Relaxed structures: Zr4In2BN

In Zr4In2BN, every N atom was replaced by C or O. Each began in the structure of Zr4In2BN, and the atoms and the lattice relaxed within its symmetry.

Zr4In2BN (P-3m1), relaxed in PBEsol (our DFT code):
{"group": "P-3m1", "cell": {"a": 3.359, "c": 14.852}, "sites": [["B", "1a", 0, 0, 0], ["In", "2d", "1/3", "2/3", 0.7444], ["N", "1b", 0, 0, 0.5], ["Zr", "2d", "1/3", "2/3", 0.0875], ["Zr", "2d", "1/3", "2/3", 0.4206]]}

Zr4In2BN (P-3m1), relaxed in r2SCAN+rVV10 (VASP):
{"group": "P-3m1", "cell": {"a": 3.384, "c": 14.922}, "sites": [["B", "1a", 0, 0, 0], ["In", "2d", "1/3", "2/3", 0.7443], ["N", "1b", 0, 0, 0.5], ["Zr", "2d", "1/3", "2/3", 0.0874], ["Zr", "2d", "1/3", "2/3", 0.4201]]}

Zr4In2BC (P-3m1), relaxed in PBEsol (our DFT code):
{"group": "P-3m1", "cell": {"a": 3.371, "c": 15.071}, "sites": [["B", "1a", 0, 0, 0], ["C", "1b", 0, 0, 0.5], ["In", "2d", "1/3", "2/3", 0.7467], ["Zr", "2d", "1/3", "2/3", 0.0863], ["Zr", "2d", "1/3", "2/3", 0.4188]]}

Zr4In2BO (P-3m1), relaxed in r2SCAN (our DFT code):
{"group": "P-3m1", "cell": {"a": 3.424, "c": 14.716}, "sites": [["B", "1a", 0, 0, 0], ["In", "2d", "1/3", "2/3", 0.7424], ["O", "1b", 0, 0, 0.5], ["Zr", "2d", "1/3", "2/3", 0.0876], ["Zr", "2d", "1/3", "2/3", 0.4208]]}

Zr4In2BO (P-3m1), relaxed in r2SCAN+rVV10 (VASP):
{"group": "P-3m1", "cell": {"a": 3.415, "c": 14.674}, "sites": [["B", "1a", 0, 0, 0], ["In", "2d", "1/3", "2/3", 0.7426], ["O", "1b", 0, 0, 0.5], ["Zr", "2d", "1/3", "2/3", 0.088], ["Zr", "2d", "1/3", "2/3", 0.4205]]}
